Relaxed structures: La5AgS8

One point defect at a time was put into La5AgS8: S vacancy (site 1 of 2); S vacancy (site 2 of 2); Ag-on-La antisite (site 2 of 2). The perfect cell has 28 atoms. Its lattice was held, and the atoms relaxed.

La5AgS8 (I-4), relaxed in r2SCAN:
{"group": "I-4", "cell": {"a": 8.703, "c": 8.795}, "sites": [["Ag", "2a", 0, 0, 0], ["La", "2d", 0, 0.5, 0.75], ["La", "8g", 0.1329, 0.7493, 0.3677], ["S", "8g", 0.0675, 0.6811, 0.0465], ["S", "8g", 0.0772, 0.8171, 0.6833]]}

La5AgS8 (I-4), relaxed in r2SCAN+SOC:
{"group": "I-4", "cell": {"a": 8.704, "c": 8.793}, "sites": [["Ag", "2a", 0, 0, 0], ["La", "2d", 0, 0.5, 0.75], ["La", "8g", 0.133, 0.7492, 0.3677], ["S", "8g", 0.0674, 0.6811, 0.0465], ["S", "8g", 0.0772, 0.8171, 0.6833]]}

A neutral S vacancy (site 1 of 2) in La5AgS8 (I-4), 28-atom cell, relaxed in r2SCAN:
27
Lattice="8.7035 0 0 0 8.7035 0 0 0 8.7949" pbc="T T T"
Ag 0.04 8.679 0.155
S 0.563 5.897 0.337
S 8.133 2.705 0.43
La 2.18 3.118 1.172
La 6.522 5.428 1.154
S 5.036 2.681 1.625
S 3.653 5.866 1.637
La 4.378 8.637 2.162
S 1.65 0.568 2.814
S 7.139 7.982 2.758
La 1.05 6.442 3.149
La 7.525 2.152 3.253
S 1.494 3.677 3.956
S 7.157 4.943 3.988
Ag 4.096 6.061 4.438
S 4.934 1.133 4.878
La 2.148 1.202 5.555
La 6.645 7.502 5.601
S 0.853 7.087 5.933
S 8.014 1.559 6.032
La 0.011 4.331 6.573
S 2.768 3.645 7.178
S 5.966 4.954 7.185
La 5.492 2.105 7.616
La 3.251 6.481 7.626
S 2.786 0.543 8.368
S 5.91 8.036 8.382

A neutral S vacancy (site 1 of 2) in La5AgS8 (I-4), 28-atom cell, relaxed in PBEsol:
27
Lattice="8.5418 0 0 0 8.5418 0 0 0 8.6616" pbc="T T T"
S 0.569 5.779 0.303
Ag 0.027 8.522 0.3
S 7.96 2.667 0.384
La 2.135 3.078 1.14
La 6.397 5.314 1.13
S 4.955 2.657 1.619
S 3.561 5.728 1.626
La 4.289 8.476 2.127
S 1.577 0.583 2.743
S 7.02 7.811 2.688
La 1.026 6.317 3.098
La 7.395 2.102 3.202
S 1.453 3.598 3.916
S 7.012 4.862 3.954
Ag 4.058 5.958 4.314
S 4.867 1.125 4.772
La 2.112 1.152 5.471
La 6.545 7.376 5.532
S 0.86 6.969 5.855
S 7.858 1.505 5.962
La 0.007 4.245 6.465
S 2.741 3.561 7.034
S 5.824 4.887 7.043
La 5.379 2.072 7.499
La 3.204 6.359 7.506
S 2.745 0.549 8.266
S 5.788 7.874 8.28

A neutral S vacancy (site 1 of 2) in La5AgS8 (I-4), 28-atom cell, relaxed in r2SCAN+SOC:
27
Lattice="8.7037 0 0 0 8.7037 0 0 0 8.7929" pbc="T T T"
Ag 0.041 8.679 0.156
S 0.563 5.898 0.337
S 8.134 2.705 0.43
La 2.18 3.118 1.172
La 6.522 5.429 1.154
S 5.036 2.682 1.625
S 3.653 5.866 1.637
La 4.378 8.637 2.162
S 1.65 0.568 2.813
S 7.139 7.983 2.758
La 1.05 6.442 3.149
La 7.525 2.152 3.252
S 1.494 3.677 3.955
S 7.156 4.943 3.987
Ag 4.098 6.061 4.435
S 4.933 1.134 4.877
La 2.148 1.202 5.554
La 6.645 7.502 5.6
S 0.853 7.087 5.932
S 8.014 1.559 6.031
La 0.011 4.331 6.571
S 2.768 3.645 7.177
S 5.966 4.954 7.184
La 5.493 2.105 7.614
La 3.252 6.481 7.624
S 2.786 0.542 8.366
S 5.91 8.036 8.38

A neutral S vacancy (site 1 of 2) in La5AgS8 (I-4), 28-atom cell, relaxed in HSE06:
27
Lattice="8.6783 0 0 0 8.6783 0 0 0 8.7536" pbc="T T T"
Ag 0.039 8.657 0.17
S 0.574 5.859 0.339
S 8.096 2.715 0.426
La 6.504 5.413 1.144
La 2.169 3.113 1.161
S 5.021 2.679 1.62
S 3.639 5.844 1.628
La 4.365 8.613 2.148
S 7.118 7.957 2.741
S 1.642 0.568 2.795
La 1.042 6.423 3.139
La 7.498 2.15 3.242
S 1.469 3.656 3.938
S 7.145 4.943 3.974
Ag 4.101 6.003 4.402
S 4.933 1.136 4.848
La 2.147 1.199 5.525
La 6.632 7.489 5.581
S 0.85 7.069 5.917
S 7.991 1.553 6.01
La 0.01 4.318 6.542
S 2.763 3.633 7.135
S 5.948 4.945 7.147
La 5.476 2.102 7.582
La 3.241 6.463 7.595
S 2.795 0.555 8.328
S 5.874 8.002 8.345

A neutral S vacancy (site 2 of 2) in La5AgS8 (I-4), 28-atom cell, relaxed in r2SCAN:
27
Lattice="8.7035 0 0 0 8.7035 0 0 0 8.7949" pbc="T T T"
S 8.055 2.726 0.459
S 0.664 5.767 0.514
La 2.141 3.155 1.214
La 6.581 5.464 1.218
S 3.707 5.91 1.705
S 5.015 2.746 1.795
La 4.395 8.657 2.247
S 1.63 0.642 2.867
S 7.135 7.944 2.875
La 7.636 2.071 3.326
La 1.146 6.507 3.317
S 1.555 3.708 4.091
S 7.14 4.825 4.085
Ag 4.398 4.421 4.154
S 5.171 1.461 4.946
S 3.697 7.102 4.871
La 2.391 1.183 5.566
La 6.432 7.377 5.619
S 0.626 7.17 6.114
La 0.016 4.35 6.716
Ag 8.266 1.074 6.881
S 2.776 3.677 7.235
S 5.932 4.955 7.266
La 3.162 6.553 7.749
La 5.419 2.143 7.809
S 2.847 0.639 8.436
S 5.907 8.056 8.416

A neutral S vacancy (site 2 of 2) in La5AgS8 (I-4), 28-atom cell, relaxed in PBEsol:
27
Lattice="8.5418 0 0 0 8.5418 0 0 0 8.6616" pbc="T T T"
S 7.895 2.679 0.425
S 0.66 5.655 0.48
La 2.109 3.104 1.212
La 6.454 5.343 1.196
S 3.605 5.766 1.696
S 4.95 2.72 1.791
La 4.311 8.496 2.219
S 1.571 0.635 2.8
S 7.025 7.769 2.804
La 7.499 2.025 3.273
La 1.105 6.373 3.269
Ag 4.424 4.519 3.97
S 1.482 3.608 4.059
S 7.032 4.75 4.054
S 5.077 1.402 4.843
S 3.613 6.972 4.771
La 2.318 1.133 5.49
La 6.322 7.263 5.534
S 0.641 7.082 6.053
La 0.01 4.263 6.618
Ag 8.101 0.992 6.9
S 2.732 3.579 7.108
S 5.779 4.882 7.131
La 3.124 6.413 7.62
La 5.298 2.106 7.674
S 2.796 0.625 8.345
S 5.795 7.895 8.319

A neutral S vacancy (site 2 of 2) in La5AgS8 (I-4), 28-atom cell, relaxed in r2SCAN+SOC:
27
Lattice="8.7037 0 0 0 8.7037 0 0 0 8.7929" pbc="T T T"
S 8.056 2.725 0.458
S 0.664 5.767 0.514
La 2.141 3.155 1.213
La 6.581 5.464 1.218
S 3.707 5.911 1.705
S 5.016 2.746 1.795
La 4.395 8.658 2.246
S 1.63 0.643 2.866
S 7.135 7.944 2.874
La 7.637 2.071 3.325
La 1.146 6.507 3.316
S 1.556 3.709 4.09
S 7.139 4.825 4.084
Ag 4.398 4.419 4.151
S 5.17 1.461 4.945
S 3.697 7.102 4.871
La 2.391 1.183 5.565
La 6.432 7.377 5.618
S 0.625 7.17 6.114
La 0.016 4.35 6.714
Ag 8.266 1.073 6.881
S 2.776 3.678 7.233
S 5.932 4.955 7.265
La 3.162 6.554 7.747
La 5.419 2.144 7.806
S 2.848 0.639 8.434
S 5.907 8.057 8.414

A neutral S vacancy (site 2 of 2) in La5AgS8 (I-4), 28-atom cell, relaxed in HSE06:
27
Lattice="8.6783 0 0 0 8.6783 0 0 0 8.7536" pbc="T T T"
S 8.018 2.743 0.464
S 0.672 5.74 0.505
La 2.134 3.148 1.206
La 6.563 5.449 1.208
S 3.691 5.891 1.698
S 5.002 2.742 1.785
La 4.382 8.635 2.235
S 1.618 0.641 2.842
S 7.117 7.918 2.855
La 7.614 2.069 3.311
La 1.142 6.484 3.299
S 1.528 3.683 4.07
Ag 4.404 4.432 4.136
S 7.135 4.824 4.067
S 3.68 7.099 4.842
S 5.16 1.443 4.91
La 2.383 1.178 5.528
La 6.416 7.359 5.588
S 0.632 7.141 6.086
La 0.016 4.335 6.683
Ag 8.258 1.028 6.941
S 2.769 3.661 7.193
S 5.91 4.945 7.225
La 3.154 6.534 7.709
La 5.393 2.141 7.765
S 2.843 0.645 8.393
S 5.877 8.029 8.377

A neutral Ag-on-La antisite (site 2 of 2) in La5AgS8 (I-4), 28-atom cell, relaxed in r2SCAN:
28
Lattice="8.7035 0 0 0 8.7035 0 0 0 8.7949" pbc="T T T"
S 8.092 2.792 0.074
S 0.704 5.769 0.319
La 6.636 5.311 1.029
La 2.091 3.102 1.124
Ag 8.204 0.77 1.368
S 3.796 5.902 1.538
S 5.045 2.75 1.637
La 4.554 8.63 2.075
S 1.798 0.59 2.688
S 7.23 7.708 2.7
La 1.304 6.483 3.086
S 7.476 4.925 3.763
Ag 6.381 2.775 3.936
S 1.95 3.808 4.017
S 4.871 1.095 4.793
S 3.866 7.145 4.76
Ag 4.194 4.561 4.895
La 2.04 1.168 5.485
La 6.639 7.518 5.497
S 7.81 1.722 5.671
S 0.756 7.159 5.916
La 0.096 4.364 6.449
S 5.93 4.924 6.912
S 2.801 3.627 7.185
La 5.487 2.072 7.614
La 3.234 6.565 7.64
S 2.908 0.632 8.278
S 5.959 7.98 8.28

A neutral Ag-on-La antisite (site 2 of 2) in La5AgS8 (I-4), 28-atom cell, relaxed in PBEsol:
28
Lattice="8.5418 0 0 0 8.5418 0 0 0 8.6616" pbc="T T T"
S 7.94 2.752 0.056
S 0.702 5.657 0.281
La 6.51 5.198 1.005
La 2.064 3.064 1.11
Ag 8.055 0.804 1.391
S 3.709 5.75 1.535
S 4.97 2.709 1.615
La 4.473 8.469 2.036
S 1.747 0.604 2.632
S 7.115 7.558 2.639
La 1.28 6.371 3.033
S 7.347 4.883 3.719
Ag 6.26 2.758 3.892
S 1.887 3.728 3.973
S 4.78 1.066 4.71
S 3.771 7.049 4.662
Ag 4.081 4.491 4.851
La 2.009 1.124 5.414
La 6.522 7.372 5.401
S 7.663 1.649 5.595
S 0.762 7.029 5.85
La 0.097 4.275 6.339
S 5.793 4.839 6.778
S 2.77 3.524 7.06
La 5.385 2.023 7.483
La 3.19 6.426 7.516
S 2.861 0.622 8.19
S 5.842 7.793 8.167

A neutral Ag-on-La antisite (site 2 of 2) in La5AgS8 (I-4), 28-atom cell, relaxed in r2SCAN+SOC:
28
Lattice="8.7037 0 0 0 8.7037 0 0 0 8.7929" pbc="T T T"
S 8.091 2.793 0.078
S 0.703 5.769 0.318
La 6.636 5.311 1.029
La 2.091 3.102 1.124
Ag 8.207 0.773 1.372
S 3.796 5.903 1.538
S 5.044 2.749 1.637
La 4.554 8.631 2.074
S 1.796 0.588 2.686
S 7.23 7.709 2.699
La 1.302 6.482 3.084
S 7.479 4.924 3.761
Ag 6.381 2.776 3.935
S 1.951 3.809 4.016
S 4.87 1.097 4.791
S 3.867 7.146 4.76
Ag 4.193 4.563 4.894
La 2.04 1.167 5.483
La 6.64 7.519 5.496
S 7.811 1.721 5.672
S 0.756 7.158 5.914
La 0.097 4.363 6.447
S 5.931 4.924 6.911
S 2.801 3.626 7.184
La 5.487 2.072 7.611
La 3.232 6.564 7.637
S 2.907 0.63 8.276
S 5.959 7.982 8.278
